Relaxed structures: SrZrO3

In SrZrO3, every Zr atom was replaced by Ti, Ru or Hf. Each began in the structure of SrZrO3, and the atoms and the lattice relaxed within its symmetry.

SrZrO3 (Pm-3m), unstable to distortion according to a learned potential, relaxed in rSCAN (VASP):
{"group": "Pm-3m", "cell": {"a": 4.145}, "sites": [["O", "3d", 0, 0, 0.5], ["Sr", "1b", 0.5, 0.5, 0.5], ["Zr", "1a", 0, 0, 0]]}

SrRuO3 (Pm-3m), spin-polarized, unstable to distortion according to a learned potential, relaxed in PBEsol (ABINIT):
{"group": "Pm-3m", "cell": {"a": 3.91}, "sites": [["O", "3d", 0, 0, 0.5], ["Ru", "1a", 0, 0, 0], ["Sr", "1b", 0.5, 0.5, 0.5]]}

SrHfO3 (Pm-3m), unstable to distortion according to a learned potential, relaxed in PBEsol (ABINIT):
{"group": "Pm-3m", "cell": {"a": 4.093}, "sites": [["Hf", "1a", 0, 0, 0], ["O", "3d", 0, 0, 0.5], ["Sr", "1b", 0.5, 0.5, 0.5]]}

SrHfO3 (Pm-3m), unstable to distortion according to a learned potential, relaxed in rSCAN (VASP):
{"group": "Pm-3m", "cell": {"a": 4.101}, "sites": [["Hf", "1a", 0, 0, 0], ["O", "3d", 0, 0, 0.5], ["Sr", "1b", 0.5, 0.5, 0.5]]}

SrTiO3 (Pm-3m), held on the lattice of SrZrO3, relaxed in PBEsol (ABINIT):
{"group": "Pm-3m", "cell": {"a": 4.128}, "sites": [["O", "3d", 0, 0, 0.5], ["Sr", "1b", 0.5, 0.5, 0.5], ["Ti", "1a", 0, 0, 0]]}

SrTiO3 (Pm-3m), held on the lattice of SrZrO3, relaxed in PBE (GPAW):
{"group": "Pm-3m", "cell": {"a": 4.165}, "sites": [["O", "3d", 0, 0, 0.5], ["Sr", "1b", 0.5, 0.5, 0.5], ["Ti", "1a", 0, 0, 0]]}
